Cubic Mn4Rh4CoIr3Si4 from first principles

This crystal was derived from MnRhCoSi (F-43m) by replacing 75% of the Co by Ir in an ordered pattern.

Our DFT code relaxed the cell in r2SCAN, with our DFT code's soft PAW datasets, plane waves to 500 eV, Gaussian smearing of 0.1 eV. That geometry also served for the hybrid HSE06 (our DFT code). A copy was also relaxed with PBEsol (our DFT code) and the machine-learned potential PET-OMat-S.

Computing times, on virtual CPUs of a shared AMD EPYC server
Method | k-points | One run
r2SCAN (our DFT code) | 5×5×5 | 1.9 min on 1 CPU
r2SCAN (VASP) | 5×5×5 | not given
PBEsol (our DFT code) | 5×5×5 | 75 s on 1 CPU
r2SCAN+rVV10 (our DFT code) | 5×5×5 | 65 s on 1 CPU
HSE06 (our DFT code) | 5×5×5 | 1.8 min on 12 CPUs
PET-OMat-S | n/a | under 1 s on 1 CPU
PBEsol+DMFT (w2dynamics) | 6×6×6 | not given
One run is the wall time to compute the 16-atom cell from scratch, at fixed geometry with those k-points, plus any analysis of its bands, orbitals and charges, which differs between methods. DMFT's k-points and times are for primitive cells, which can have fewer atoms, and one run covers its bands and all the iterations of its loop.

The formation energy's elemental references include antiferromagnetic fcc Mn. HSE06 tends to make a metal's bands too wide and its moments too large, so a GGA is often nearer to measurement. The density of states is a broadened average over interpolated bands, and can be 20% or more from the value at the Fermi level itself. The spins were started parallel, and another order may lie lower.

data_Mn4Rh4CoIr3Si4
_symmetry_space_group_name_H-M 'P-43m'
_symmetry_Int_Tables_number 215
_cell_length_a 5.927
_cell_length_b 5.927
_cell_length_c 5.927
_cell_angle_alpha 90
_cell_angle_beta 90
_cell_angle_gamma 90
loop_
_atom_site_label
_atom_site_fract_x
_atom_site_fract_y
_atom_site_fract_z
Si1 0.2484 0.2484 0.7516
Mn1 0.2429 0.2429 0.2429
Ir1 0 0.5 0.5
Co1 0 0 0
Rh1 0 0 0.5
Rh2 0.5 0.5 0.5

Property | r2SCAN | HSE06 | PBEsol | PET-OMat-S
Formation energy (eV/atom) | −0.652 | n/a | −0.473 | −0.485
Spin moment per atom (μB) | 1.25 | 1.26 | 1.21 | n/a
Volume per atom (Å³) | 13.01 | n/a | 12.80 | 13.20
Bulk modulus (GPa) | n/a | n/a | n/a | 210
Density of states within 0.4 eV of E_F (states/eV per atom) | 0.24 | 0.16 | 0.57 | n/a

It has no band gap in r2SCAN. It has none in HSE06 either. Dynamical mean-field theory (PBEsol+DMFT in w2dynamics; U = 7.3 eV and J = 0.88 eV on Co d; U = 6 eV and J = 0.76 eV on Mn d; U = 4.5 eV and J = 0.67 eV on Rh d) describes the paramagnet at 600 K. Such results depend on U and J. The paramagnet is a bad metal, in which d electrons of Mn scatter too strongly to form quasiparticles, so it has no mass enhancement. It has unscreened d moments of up to 3.7 μB.

At 0 K, PET-OMat-S finds no imaginary vibration at the zone centre.